Crystal record: CsCo2Ta3O10 (P4/mmm)

The starting structure is that of RbCa2Nb3O10 (P4/mmm), with Ca replaced by Co, Nb replaced by Ta, and Rb replaced by Cs.

Method
VASP relaxed the atoms and the lattice in PBE+U, with PBE PAW potentials (O, Co, Cs_sv, Ta_pv), a 520 eV cutoff, Gaussian smearing of 0.05 eV, U = 3.32 eV on Co d and 6×6×2 k-points along the computed cell's own vectors. r2SCAN was run once at that geometry, with no U, from the same starting spins. The spins are collinear and spin–orbit coupling is left out, so no moment has an orbital part. An atom's moment is the part within a sphere round it, so the atoms' moments needn't add up to the cell's. In a test, such moments on V to Ni lay typically 0.2 to 0.4 μB from measured ordered moments. In a test, a search of spin orders like the one below ended with antiparallel spins for three in four known antiferromagnets, and with parallel ones for seven in eight ferromagnets.

Computing times, on virtual CPUs of a shared Intel Xeon server
Method | k-points | Work | Runs | Total CPU time
PBE+U (VASP) | 6×6×2 | 1 cell of 16 atoms, relaxed | 3 | 36 min
r2SCAN (VASP) | 6×6×2 | 1 cell of 16 atoms, fixed geometry | 1 | 40 min
A total includes any relaxation, mostly from another method's geometry, and further runs for band edges, spin states, other properties or references, whose cells and meshes can differ.

A machine-learned potential finds that the relaxed structure, once disturbed, distorts and gains about 144 meV per atom or more. The PBE+U formation energy is against the pure elements, each relaxed by the same method but with no U on Co. It includes the fitted corrections of Wang et al. (2021) that the Materials Project uses: −0.687 eV for each O and −1.638 eV for each Co. In a test on known compounds, such values lay typically 0.05 eV per atom from measured enthalpies, and over 0.18 in one case of ten. It doesn't show whether the crystal is stable against other compounds.

Structure
The crystal is tetragonal, P4/mmm (No. 123), with a = 3.957 Å, c = 15.245 Å. These and the sites are of the conventional cell, and the computed one has 16 atoms.

Element | Site | Position | Spin moment in PBE+U (μB) | Spin moment in r2SCAN (μB)
O | 2g | 0, 0, 0.3872 | 0.01 | 0.01
O | 4i | 0, 1/2, 0.2445 | 0.07 | 0.09
O | 2f | 0, 1/2, 0 | 0.01 | 0.02
O | 2g | 0, 0, 0.1301 | 0.03 | 0.04
Co | 2h | 1/2, 1/2, 0.1688 | 2.74 | 2.70
Cs | 1d | 1/2, 1/2, 1/2 | 0.00 | 0.00
Ta | 1a | 0, 0, 0 | 0.00 | 0.00
Ta | 2g | 0, 0, 0.2680 | 0.00 | −0.01

Results
Net spin moment of the 16-atom cell: PBE+U gives 6.00 μB, r2SCAN gives 6.00 μB
Formation energy: PBE+U gives −2.509 eV/atom
Volume: PBE+U gives 14.92 Å³ per atom

In PBE+U the state given has parallel spins, and a gap at the computed k-points. Its spins started with sizes of 4 μB on Co. The crystal was first relaxed from a start with parallel spins, and one other pattern of signs was then tried at that geometry. The first state is the one given. The other had antiparallel spins that cancel, and lay within 1 meV per atom of Co of it, above or below. So small a difference leaves the true order open. The relaxation kept the symmetry of the atoms and their starting spins. Any distortions of under 0.02 Å were then averaged out.